Crystal record: Nb5Se3S (Cm)

This crystal was derived from Ti5Se4 (I4/m) by replacing 25% of the Se by S in an ordered pattern, then replacing Ti by Nb.

Structure relaxed by r2SCAN in the program VASP. Relaxed separately: PBEsol (Quantum ESPRESSO), the machine-learned potential MACE-MPA-0 and optPBE-vdW (VASP).

Computing times, on virtual CPUs of a shared Intel Xeon server
Method | k-points | One run
r2SCAN (VASP) | 10×10×10 | not given
PBEsol (Quantum ESPRESSO) | 10×10×10 | 7.7 min on 16 CPUs
optPBE-vdW (VASP) | 10×10×10 | not given
MACE-MPA-0 | n/a | under 1 s on 1 CPU
One run is the wall time to compute the 9-atom cell from scratch, at fixed geometry with those k-points, plus any analysis of its bands, orbitals and charges, which differs between methods.

The formation energy's elemental references include the S8 molecule. optPBE-vdW is a nonlocal van der Waals functional whose exchange was fitted to molecular dimers. The density of states is a broadened average over interpolated bands, and can be 20% or more from the value at the Fermi level itself.

data_Nb5Se3S
_symmetry_space_group_name_H-M 'Cm'
_symmetry_Int_Tables_number 8
_cell_length_a 13.888
_cell_length_b 3.415
_cell_length_c 9.742
_cell_angle_alpha 90
_cell_angle_beta 134
_cell_angle_gamma 90
loop_
_atom_site_label
_atom_site_fract_x
_atom_site_fract_y
_atom_site_fract_z
Nb1 0.9998 0 0.9983
Nb2 0.6267 0 0.9217
Nb3 0.3731 0 0.066
Nb4 0.6931 0 0.3229
Nb5 0.3023 0 0.6807
S1 0.7321 0 0.7939
Se1 0.2759 0 0.2166
Se2 0.9408 0 0.6555
Se3 0.0561 0 0.3444

Property | Method and value
Formation energy (eV/atom) | r2SCAN gives −0.857, PBEsol gives −0.832, MACE-MPA-0 gives −0.750, optPBE-vdW gives −0.745
Volume per atom (Å³) | r2SCAN gives 18.46, PBEsol gives 17.91, MACE-MPA-0 gives 18.51, optPBE-vdW gives 18.79
Bulk modulus (GPa) | MACE-MPA-0 gives 125
Density of states at E_F (states/eV per atom) | r2SCAN gives 0.51, PBEsol gives 0.53, optPBE-vdW gives 0.57

It has no band gap in r2SCAN, and the states at the Fermi level are mainly Nb d. The tight-binding model GFN1-xTB has no result, as it relaxes the crystal to another structure.

At 0 K, MACE-MPA-0 finds no imaginary vibration in a supercell of 36 atoms.